Relaxed structures: HfSi4C5

In HfSi4C5, one C atom in 20 (next to 4 Si) was replaced by B or N. All runs used one cell of 40 atoms, in which the atoms and the lattice relaxed.

HfSi4C5 (I-4), relaxed in PBE (VASP):
{"group": "I-4", "cell": {"a": 7.109, "c": 4.546}, "sites": [["C", "2d", 0, 0.5, 0.75], ["C", "8g", 0.1111, 0.2172, 0.2197], ["Hf", "2b", 0, 0, 0.5], ["Si", "8g", 0.0991, 0.6952, 0.0029]]}

B substituting for C (next to 4 Si) in HfSi4C5 (I-4), 1 in 20, spin-polarized, relaxed in r2SCAN (our DFT code):
{"group": "I-4", "cell": {"a": 10.029, "c": 9.111}, "sites": [["B", "2d", 0, 0.5, 0.75], ["C", "2a", 0, 0, 0], ["C", "2b", 0, 0, 0.5], ["C", "2c", 0, 0.5, 0.25], ["C", "8g", 0.084, 0.1942, 0.7656], ["C", "8g", 0.0863, 0.6989, 0.0205], ["C", "8g", 0.087, 0.699, 0.5108], ["C", "8g", 0.0878, 0.1969, 0.2653], ["Hf", "8g", 0.2467, 0.2529, 0.6267], ["Si", "8g", 0.0462, 0.8537, 0.1283], ["Si", "8g", 0.0485, 0.353, 0.3745], ["Si", "8g", 0.0487, 0.347, 0.8837], ["Si", "8g", 0.049, 0.8529, 0.6256]]}

B substituting for C (next to 4 Si) in HfSi4C5 (I-4), 1 in 20, spin-polarized, relaxed in PBEsol (Quantum ESPRESSO):
{"group": "I-4", "cell": {"a": 10.018, "c": 9.104}, "sites": [["B", "2d", 0, 0.5, 0.75], ["C", "2a", 0, 0, 0], ["C", "2b", 0, 0, 0.5], ["C", "2c", 0, 0.5, 0.25], ["C", "8g", 0.0836, 0.1938, 0.7658], ["C", "8g", 0.0861, 0.699, 0.0209], ["C", "8g", 0.0866, 0.6987, 0.5113], ["C", "8g", 0.0877, 0.197, 0.2657], ["Hf", "8g", 0.2465, 0.2528, 0.6266], ["Si", "8g", 0.0457, 0.8538, 0.1282], ["Si", "8g", 0.0485, 0.3532, 0.3745], ["Si", "8g", 0.0485, 0.3467, 0.8831], ["Si", "8g", 0.0489, 0.853, 0.6253]]}

B substituting for C (next to 4 Si) in HfSi4C5 (I-4), 1 in 20, spin-polarized, relaxed in PBE (VASP):
{"group": "I-4", "cell": {"a": 10.078, "c": 9.146}, "sites": [["B", "2d", 0, 0.5, 0.75], ["C", "2a", 0, 0, 0], ["C", "2b", 0, 0, 0.5], ["C", "2c", 0, 0.5, 0.25], ["C", "8g", 0.0841, 0.194, 0.7654], ["C", "8g", 0.0864, 0.6991, 0.0203], ["C", "8g", 0.0869, 0.6987, 0.5111], ["C", "8g", 0.0879, 0.197, 0.2653], ["Hf", "8g", 0.2468, 0.2526, 0.6265], ["Si", "8g", 0.046, 0.8537, 0.1282], ["Si", "8g", 0.0485, 0.3469, 0.8829], ["Si", "8g", 0.0486, 0.3531, 0.3747], ["Si", "8g", 0.0489, 0.8529, 0.6255]]}

N substituting for C (next to 4 Si) in HfSi4C5 (I-4), 1 in 20, relaxed in r2SCAN (our DFT code):
{"group": "I-4", "cell": {"a": 9.984, "c": 9.038}, "sites": [["C", "2a", 0, 0, 0], ["C", "2b", 0, 0, 0.5], ["C", "2c", 0, 0.5, 0.25], ["C", "8g", 0.0837, 0.1965, 0.265], ["C", "8g", 0.0842, 0.6948, 0.5187], ["C", "8g", 0.086, 0.1988, 0.7649], ["C", "8g", 0.0866, 0.6956, 0.0125], ["Hf", "8g", 0.2477, 0.7478, 0.3752], ["N", "2d", 0, 0.5, 0.75], ["Si", "8g", 0.0477, 0.3529, 0.3771], ["Si", "8g", 0.0479, 0.8532, 0.6275], ["Si", "8g", 0.0483, 0.3518, 0.8774], ["Si", "8g", 0.0492, 0.8528, 0.1255]]}

N substituting for C (next to 4 Si) in HfSi4C5 (I-4), 1 in 20, relaxed in PBEsol (Quantum ESPRESSO):
{"group": "I-4", "cell": {"a": 9.974, "c": 9.037}, "sites": [["C", "2a", 0, 0, 0], ["C", "2b", 0, 0, 0.5], ["C", "2c", 0, 0.5, 0.25], ["C", "8g", 0.0833, 0.1964, 0.2653], ["C", "8g", 0.0837, 0.6948, 0.5192], ["C", "8g", 0.0859, 0.1988, 0.7652], ["C", "8g", 0.0865, 0.6956, 0.0126], ["Hf", "8g", 0.2475, 0.7476, 0.3752], ["N", "2d", 0, 0.5, 0.75], ["Si", "8g", 0.0476, 0.8534, 0.6275], ["Si", "8g", 0.0476, 0.3529, 0.3769], ["Si", "8g", 0.048, 0.3521, 0.877], ["Si", "8g", 0.0492, 0.8528, 0.1253]]}

N substituting for C (next to 4 Si) in HfSi4C5 (I-4), 1 in 20, relaxed in PBE (VASP):
{"group": "I-4", "cell": {"a": 10.035, "c": 9.076}, "sites": [["C", "2a", 0, 0, 0], ["C", "2b", 0, 0, 0.5], ["C", "2c", 0, 0.5, 0.25], ["C", "8g", 0.0839, 0.1965, 0.2651], ["C", "8g", 0.0843, 0.6949, 0.5186], ["C", "8g", 0.0861, 0.1986, 0.7649], ["C", "8g", 0.0868, 0.6956, 0.0126], ["Hf", "8g", 0.2478, 0.7479, 0.3752], ["N", "2d", 0, 0.5, 0.75], ["Si", "8g", 0.0477, 0.3528, 0.3769], ["Si", "8g", 0.0478, 0.8532, 0.6274], ["Si", "8g", 0.0483, 0.3516, 0.8775], ["Si", "8g", 0.0491, 0.8527, 0.1254]]}
